Monoclinic CaLa2Co2 from first principles

The starting structure is that of Ca2Pd2In (C2/c), with Pd replaced by Co, Ca replaced by La, and In replaced by Ca.

Method
VASP relaxed the atoms and the lattice in PBE, with PBE PAW potentials (Ca_pv, Co, La), a 520 eV cutoff, Gaussian smearing of 0.1 eV and 5×5×4 k-points along the computed cell's own vectors. The spins are collinear and spin–orbit coupling is left out, so no moment has an orbital part. An atom's moment is the part within a sphere round it, so the atoms' moments needn't add up to the cell's.

Computing times, on virtual CPUs of a shared Intel Xeon server
Method | k-points | Work | Runs | Total CPU time
PBE (VASP) | 5×5×4 | 1 cell of 10 atoms, relaxed | 7 | 11 h
A total includes any relaxation, mostly from another method's geometry, and further runs for band edges, spin states, other properties or references, whose cells and meshes can differ.

The atoms moved far, or the cell changed much in shape, as it relaxed. So its bonds may not be those of the starting structure. The PBE formation energy is against the pure elements, each relaxed by the same method, and has no fitted corrections. In a test on known compounds, such values lay typically 0.05 eV per atom from measured enthalpies, and over 0.18 in one case of ten. It doesn't show whether the crystal is stable against other compounds.

Results
Net spin moment of the 10-atom cell: PBE gives 0.00 μB
Formation energy: PBE gives 0.000 eV/atom
Volume: PBE gives 26.65 Å³ per atom

In PBE the state given has no atom with a moment of 0.1 μB or more, and no gap or one of under 0.1 eV. Its spins started with sizes of 2.5 μB on Co. The crystal was first relaxed from a start with parallel spins, and two other patterns of signs were then tried at that geometry. Both ended with much the same moments as the first. An order that wasn't tried may lie lower. The relaxation kept the symmetry of the atoms and their starting spins. Any distortions of under 0.02 Å were then averaged out.

Structure
The crystal is monoclinic, C2/c (No. 15), with a = 11.847 Å, b = 6.129 Å, c = 7.598 Å, β = 105.0°. These and the sites are of the conventional cell, and the computed one has 10 atoms.

Element | Site | Position | Spin moment in PBE (μB)
Ca | 4e | 0, 0.0684, 3/4 | 0.00
Co | 8f | 0.1891, 0.1258, 0.5404 | 0.00
La | 8f | 0.1700, 0.3949, 0.1602 | 0.00